Relaxed structures: LaNi5

In LaNi5, every La atom was replaced by Ca, Sr or Y. Each began in the structure of LaNi5, and the atoms and the lattice relaxed within its symmetry.

CaNi5 (P6/mmm), spin-polarized, relaxed in PBEsol (GPAW):
{"group": "P6/mmm", "cell": {"a": 4.853, "c": 3.882}, "sites": [["Ca", "1a", 0, 0, 0], ["Ni", "2c", "1/3", "2/3", 0], ["Ni", "3g", 0, 0.5, 0.5]]}

CaNi5 (P6/mmm), spin-polarized, relaxed in LDA (VASP) (doubtful):
{"group": "P6/mmm", "cell": {"a": 4.781, "c": 3.823}, "sites": [["Ca", "1a", 0, 0, 0], ["Ni", "2c", "1/3", "2/3", 0], ["Ni", "3g", 0, 0.5, 0.5]]}

SrNi5 (P6/mmm), spin-polarized, relaxed in LDA (VASP) (doubtful):
{"group": "P6/mmm", "cell": {"a": 4.917, "c": 3.808}, "sites": [["Ni", "2c", "1/3", "2/3", 0], ["Ni", "3g", 0, 0.5, 0.5], ["Sr", "1a", 0, 0, 0]]}

YNi5 (P6/mmm), spin-polarized, relaxed in PBEsol (GPAW):
{"group": "P6/mmm", "cell": {"a": 4.812, "c": 3.902}, "sites": [["Ni", "2c", "1/3", "2/3", 0], ["Ni", "3g", 0, 0.5, 0.5], ["Y", "1a", 0, 0, 0]]}

SrNi5 (P6/mmm), held on the lattice of LaNi5, spin-polarized, relaxed in PBEsol (GPAW):
{"group": "P6/mmm", "cell": {"a": 4.922, "c": 3.921}, "sites": [["Ni", "2c", "1/3", "2/3", 0], ["Ni", "3g", 0, 0.5, 0.5], ["Sr", "1a", 0, 0, 0]]}

SrNi5 (P6/mmm), held on the lattice of LaNi5, spin-polarized, relaxed in LDA (VASP) (doubtful):
{"group": "P6/mmm", "cell": {"a": 4.867, "c": 3.867}, "sites": [["Ni", "2c", "1/3", "2/3", 0], ["Ni", "3g", 0, 0.5, 0.5], ["Sr", "1a", 0, 0, 0]]}
